Sn2ZnO3 (Pmn21)

The starting structure is that of SnO (Pmn2_1), with 1/3 of the Sn replaced by Zn in one ordered arrangement.

Our DFT code relaxed the cell in r2SCAN+D3(BJ), with our DFT code's soft PAW datasets, plane waves to 500 eV, Gaussian smearing of 0.02 eV. That geometry also served for the hybrid HSE06+D3(BJ) (our DFT code). A copy was also relaxed with rVV10 (our DFT code).

Computing times, on virtual CPUs of a shared AMD EPYC server
Method | k-points | One run
r2SCAN+D3(BJ) (our DFT code) | 8×6×2 | 71 s on 1 CPU
r2SCAN+D3(BJ) (VASP) | 8×6×2 | not given
rVV10 (our DFT code) | 8×6×2 | 55 s on 1 CPU
r2SCAN (our DFT code) | 8×6×2 | 56 s on 1 CPU
HSE12 (VASP) | 5×3×1 | not given
HSE06+D3(BJ) (our DFT code) | 5×3×1 | 76 s on 1 CPU
One run is the wall time to compute the 12-atom cell from scratch, at fixed geometry with those k-points, plus any analysis of its bands, orbitals and charges, which differs between methods. Semilocal runs correct the energies, forces and stresses of HSE06+D3(BJ) (our DFT code) for a coarse k-mesh, and a single run's time leaves them out.

The HSE06+D3(BJ) k-mesh is coarse, which can put its gap about 0.05 eV off.

data_Sn2ZnO3
_symmetry_space_group_name_H-M 'Pmn21'
_symmetry_Int_Tables_number 31
_cell_length_a 3.312
_cell_length_b 4.701
_cell_length_c 14.087
_cell_angle_alpha 90
_cell_angle_beta 90
_cell_angle_gamma 90
loop_
_atom_site_label
_atom_site_fract_x
_atom_site_fract_y
_atom_site_fract_z
O1 0 0.2534 0.2696
O2 0 0.7618 0.6028
O3 0 0.9131 0.9386
Zn1 0 0.0245 0.5
Sn1 0 0.4895 0.1442
Sn2 0 0.0173 0.7947

Zn has 3 O at 1.89 to 1.90 Å; Sn has 3 O at 2.09 to 2.12 Å.

Property | r2SCAN+D3(BJ) | HSE06+D3(BJ) | rVV10
Band gap (eV) | 1.35 | 1.69 | 1.12
Formation energy (eV/atom) | −1.294 | n/a | −1.316
Volume per atom (Å³) | 18.28 | n/a | 19.41
Bulk modulus (GPa) | n/a | n/a | 25
Harmonic-mean electron mass (m_e) | 0.439 | 0.429 | 0.395
Harmonic-mean hole mass (m_e) | 0.50 | 0.47 | 0.59

In r2SCAN+D3(BJ) the gap is indirect; the valence edge is mainly Sn s, O p and Sn p. HLE16 in the program VASP disagrees on the harmonic-mean electron mass, giving 0.647 m_e.

At 0 K, rVV10 finds no imaginary vibration at the zone centre.